Relaxed structures: Ta2PdS6

Biaxial strain was applied to Ta2PdS6 in the (100) plane. Positive strain is tensile. The atoms and the rest of the lattice relaxed, so that the only stress is the imposed one.

Ta2PdS6 (C2/m), relaxed in r2SCAN+D3(BJ):
{"group": "C2/m", "cell": {"a": 11.833, "b": 3.277, "c": 9.965, "beta": 115.51}, "sites": [["Pd", "2a", 0, 0, 0], ["S", "4i", 0.0127, 0, 0.2413], ["S", "4i", 0.1599, 0.5, 0.5409], ["S", "4i", 0.2177, 0, 0.1275], ["Ta", "4i", 0.1853, 0.5, 0.2942]]}

Ta2PdS6 (C2/m), relaxed in rVV10:
{"group": "C2/m", "cell": {"a": 11.927, "b": 3.313, "c": 10.111, "beta": 115.45}, "sites": [["Pd", "2a", 0, 0, 0], ["S", "4i", 0.0121, 0, 0.2415], ["S", "4i", 0.1586, 0.5, 0.5406], ["S", "4i", 0.2198, 0, 0.1284], ["Ta", "4i", 0.1856, 0.5, 0.294]]}

Ta2PdS6 (C2/m), relaxed in HSE06+D3(BJ):
{"group": "C2/m", "cell": {"a": 11.326, "b": 3.249, "c": 9.734, "beta": 114.16}, "sites": [["Pd", "2a", 0, 0, 0], ["S", "4i", 0.0093, 0, 0.2431], ["S", "4i", 0.1555, 0.5, 0.5409], ["S", "4i", 0.2227, 0, 0.1252], ["Ta", "4i", 0.187, 0.5, 0.294]]}

Ta2PdS6 (C2/m), +1% biaxial strain in the (100) plane, relaxed in r2SCAN+D3(BJ):
{"group": "C2/m", "cell": {"a": 11.851, "b": 3.31, "c": 10.065, "beta": 116.34}, "sites": [["Pd", "2a", 0, 0, 0], ["S", "4i", 0.0129, 0, 0.2392], ["S", "4i", 0.1598, 0.5, 0.5387], ["S", "4i", 0.2188, 0, 0.131], ["Ta", "4i", 0.1858, 0.5, 0.2949]]}

Ta2PdS6 (C2/m), +1% biaxial strain in the (100) plane, relaxed in rVV10:
{"group": "C2/m", "cell": {"a": 11.926, "b": 3.346, "c": 10.211, "beta": 116.26}, "sites": [["Pd", "2a", 0, 0, 0], ["S", "4i", 0.0122, 0, 0.2394], ["S", "4i", 0.1584, 0.5, 0.5382], ["S", "4i", 0.2213, 0, 0.1319], ["Ta", "4i", 0.1862, 0.5, 0.2947]]}

Ta2PdS6 (C2/m), +1% biaxial strain in the (100) plane, relaxed in HSE06+D3(BJ):
{"group": "C2/m", "cell": {"a": 11.351, "b": 3.281, "c": 9.824, "beta": 114.9}, "sites": [["Pd", "2a", 0, 0, 0], ["S", "4i", 0.0098, 0, 0.2414], ["S", "4i", 0.1558, 0.5, 0.539], ["S", "4i", 0.2235, 0, 0.128], ["Ta", "4i", 0.1875, 0.5, 0.2945]]}

Ta2PdS6 (C2/m), +2% biaxial strain in the (100) plane, relaxed in r2SCAN+D3(BJ):
{"group": "C2/m", "cell": {"a": 11.884, "b": 3.342, "c": 10.164, "beta": 117.21}, "sites": [["Pd", "2a", 0, 0, 0], ["S", "4i", 0.013, 0, 0.2372], ["S", "4i", 0.1599, 0.5, 0.5363], ["S", "4i", 0.2199, 0, 0.1346], ["Ta", "4i", 0.1862, 0.5, 0.2956]]}

Ta2PdS6 (C2/m), +2% biaxial strain in the (100) plane, relaxed in rVV10:
{"group": "C2/m", "cell": {"a": 11.94, "b": 3.379, "c": 10.311, "beta": 117.12}, "sites": [["Pd", "2a", 0, 0, 0], ["S", "4i", 0.0122, 0, 0.2373], ["S", "4i", 0.1583, 0.5, 0.5359], ["S", "4i", 0.2226, 0, 0.1357], ["Ta", "4i", 0.1867, 0.5, 0.2954]]}

Ta2PdS6 (C2/m), +2% biaxial strain in the (100) plane, relaxed in HSE06+D3(BJ):
{"group": "C2/m", "cell": {"a": 11.386, "b": 3.314, "c": 9.919, "beta": 115.73}, "sites": [["Pd", "2a", 0, 0, 0], ["S", "4i", 0.0102, 0, 0.2395], ["S", "4i", 0.156, 0.5, 0.5368], ["S", "4i", 0.2244, 0, 0.1314], ["Ta", "4i", 0.188, 0.5, 0.2951]]}

Ta2PdS6 (C2/m), +3% biaxial strain in the (100) plane, relaxed in r2SCAN+D3(BJ):
{"group": "C2/m", "cell": {"a": 11.926, "b": 3.375, "c": 10.264, "beta": 118.11}, "sites": [["Pd", "2a", 0, 0, 0], ["S", "4i", 0.0131, 0, 0.2351], ["S", "4i", 0.1599, 0.5, 0.534], ["S", "4i", 0.2209, 0, 0.1383], ["Ta", "4i", 0.1865, 0.5, 0.2964]]}

Ta2PdS6 (C2/m), +3% biaxial strain in the (100) plane, relaxed in rVV10:
{"group": "C2/m", "cell": {"a": 11.964, "b": 3.412, "c": 10.411, "beta": 118.02}, "sites": [["Pd", "2a", 0, 0, 0], ["S", "4i", 0.0121, 0, 0.2351], ["S", "4i", 0.1582, 0.5, 0.5334], ["S", "4i", 0.2239, 0, 0.1395], ["Ta", "4i", 0.1871, 0.5, 0.2962]]}

Ta2PdS6 (C2/m), +3% biaxial strain in the (100) plane, relaxed in HSE06+D3(BJ):
{"group": "C2/m", "cell": {"a": 11.428, "b": 3.346, "c": 10.014, "beta": 116.6}, "sites": [["Pd", "2a", 0, 0, 0], ["S", "4i", 0.0105, 0, 0.2376], ["S", "4i", 0.1561, 0.5, 0.5346], ["S", "4i", 0.2253, 0, 0.1348], ["Ta", "4i", 0.1883, 0.5, 0.2958]]}

Ta2PdS6 (C2/m), +3% biaxial strain in the (100) plane, other dimensions held, relaxed in r2SCAN+D3(BJ):
{"group": "C2/m", "cell": {"a": 11.898, "b": 3.375, "c": 10.265, "beta": 116.17}, "sites": [["Pd", "2a", 0, 0, 0], ["S", "4i", 0.0135, 0, 0.237], ["S", "4i", 0.1623, 0.5, 0.5391], ["S", "4i", 0.2181, 0, 0.1357], ["Ta", "4i", 0.1859, 0.5, 0.2967]]}

Ta2PdS6 (C2/m), +3% biaxial strain in the (100) plane, other dimensions held, relaxed in rVV10:
{"group": "C2/m", "cell": {"a": 11.994, "b": 3.412, "c": 10.414, "beta": 116.11}, "sites": [["Pd", "2a", 0, 0, 0], ["S", "4i", 0.0131, 0, 0.2375], ["S", "4i", 0.1611, 0.5, 0.5389], ["S", "4i", 0.2202, 0, 0.1364], ["Ta", "4i", 0.1863, 0.5, 0.2964]]}

Ta2PdS6 (C2/m), +3% biaxial strain in the (100) plane, other dimensions held, relaxed in HSE06+D3(BJ):
{"group": "C2/m", "cell": {"a": 11.394, "b": 3.346, "c": 10.021, "beta": 114.8}, "sites": [["Pd", "2a", 0, 0, 0], ["S", "4i", 0.0107, 0, 0.2391], ["S", "4i", 0.158, 0.5, 0.5391], ["S", "4i", 0.2229, 0, 0.1327], ["Ta", "4i", 0.188, 0.5, 0.2962]]}
